Computed properties of K2WBr3Cl3 (Fmm2)

This crystal was derived from K2WCl6 (Fm-3m) by replacing 50% of the Cl by Br in an ordered pattern.

Method
The geometry is from PBE (VASP, 450 eV cutoff) under symmetry constraints. Values from the machine-learned potential SevenNet-l3i5 follow a separate relaxation.

Computing times, on virtual CPUs of a shared server
Method | k-points | One run
PBE (VASP) | 5×5×5 | not given
r2SCAN (Quantum ESPRESSO) | 5×5×5 | 5.5 min on 6 CPUs
SevenNet-l3i5 | n/a | under 1 s on 1 CPU
One run is the wall time to compute the 9-atom cell from scratch, at fixed geometry with those k-points, plus any analysis of its bands, orbitals and charges, which differs between methods.

The density of states is a broadened average over interpolated bands, and can be 20% or more from the value at the Fermi level itself. The orbitals' densities at the program's own Fermi level add up to more than the PBE density of states. Two such values in three are over 10% too low, and some by half. The formation energy's elemental references include the Br2 molecule.

Structure
The crystal is orthorhombic (Fmm2). Its primitive cell in extended XYZ format, in Å:
9
Lattice="0 5.1821 5.021 5.2563 0 5.021 5.2563 5.1821 0" pbc="T T T"
Cl 5.256 5.168 7.672
Cl 5.256 7.956 5.021
Cl 5.256 5.168 2.37
Br 5.256 2.52 5.021
Br 2.551 5.167 5.021
Br 7.961 5.167 5.021
K 7.884 7.759 7.531
K 2.628 2.576 2.51
W 5.256 10.341 5.021

Stability
At 0 K, SevenNet-l3i5 finds it unstable, with imaginary vibration at the zone centre (down to 37i cm⁻¹).

Properties
Formation energy (eV/atom): PBE gives −1.208, SevenNet-l3i5 gives −1.271
Volume per atom (Å³): PBE gives 30.39, SevenNet-l3i5 gives 31.09
Density of states within 0.4 eV of E_F (states/eV per atom): PBE gives 0.77

It has no band gap in PBE, and the states at the Fermi level are mainly W d.